Relaxed structures: SrTiN2

In SrTiN2, every Sr atom was replaced by Ca, Ba or Pb. Each began in the structure of SrTiN2, and the atoms and the lattice relaxed within its symmetry.

CaTiN2 (P-6m2), unstable to distortion according to a learned potential, relaxed in PBE:
{"group": "P-6m2", "cell": {"a": 3.791, "c": 4.457}, "sites": [["Ca", "1f", "2/3", "1/3", 0.5], ["N", "1b", 0, 0, 0.5], ["N", "1e", "2/3", "1/3", 0], ["Ti", "1a", 0, 0, 0]]}

CaTiN2 (P-6m2), held on the lattice of SrTiN2, relaxed in PBE:
{"group": "P-6m2", "cell": {"a": 3.958, "c": 4.713}, "sites": [["Ca", "1f", "2/3", "1/3", 0.5], ["N", "1b", 0, 0, 0.5], ["N", "1e", "2/3", "1/3", 0], ["Ti", "1a", 0, 0, 0]]}
